Crystal record: Co2NiAl (P-6m2)

This crystal was derived from Co2AgAl (P-6m2; itself made from Al by substitution) by replacing Ag by Ni.

We optimised the atoms and lattice with plane-wave PBE in VASP, keeping the symmetry. We then ran MS2 (VASP) on the result. For comparison we relaxed it with the machine-learned potential MACE-MPA-0.

Computing times, on virtual CPUs of a shared server
Method | k-points | One run
PBE (VASP) | 15×15×4 | 2.3 min on 1 CPU
MS2 (VASP) | 15×15×4 | 7 min on 2 CPUs
MACE-MPA-0 | n/a | under 1 s on 1 CPU
One run is the wall time to compute the 4-atom cell from scratch, at fixed geometry with those k-points, plus any analysis of its bands, orbitals and charges, which differs between methods.

The plasma energy is the unscreened one, from the bands' slopes on the Fermi surface, which was sampled on a fine grid of its own, and not on the k-mesh. It is not the plasmon's energy, which is shifted by transitions between bands. Among metals that have been measured, Drude fits to optical data mostly come within 10% of such values for simple and noble metals. They are up to about 40% lower for transition metals and their compounds, and lower still for strongly correlated ones. The mean over directions is a root mean square. Bulk Co2NiAl was computed with parallel spins. At its relaxed geometry under PBE, the lower of two antiparallel starts ends within 15 meV per magnetic atom, so the true order is left open.

Property | PBE | MACE-MPA-0 | MS2
Formation energy (eV/atom) | −0.055 | −0.070 | n/a
Spin moment per atom (μB) | 0.83 | n/a | 0.92
Volume per atom (Å³) | 11.65 | 11.61 | n/a
Drude plasma energy (mean over directions), in eV | 4.75 | n/a | n/a

It has no band gap in PBE, and the states at the Fermi level are mainly Co d and Ni d.

At 0 K, MACE-MPA-0 finds no imaginary vibration in a supercell of 64 atoms.

The crystal is hexagonal (P-6m2). Its primitive cell in extended XYZ format, in Å:
4
Lattice="2.6045 0 0 -1.3023 2.2556 0 0 0 7.9339" pbc="T T T"
Al 0 1.504 3.967
Co 1.302 0.752 5.978
Co 1.302 0.752 1.956
Ni 0 0 0